Relaxed structures: MnRhNiSn

In MnRhNiSn, every Sn atom was replaced by Si, Ge or Pb. Each began in the structure of MnRhNiSn, and the atoms and the lattice relaxed within its symmetry.

MnRhNiGe (F-43m), held on the lattice of MnRhNiSn, spin-polarized, relaxed in PBEsol (Quantum ESPRESSO):
{"group": "F-43m", "cell": {"a": 6.105}, "sites": [["Ge", "4b", 0, 0, 0.5], ["Mn", "4a", 0, 0, 0], ["Ni", "4d", 0.25, 0.25, 0.75], ["Rh", "4c", 0.25, 0.25, 0.25]]}
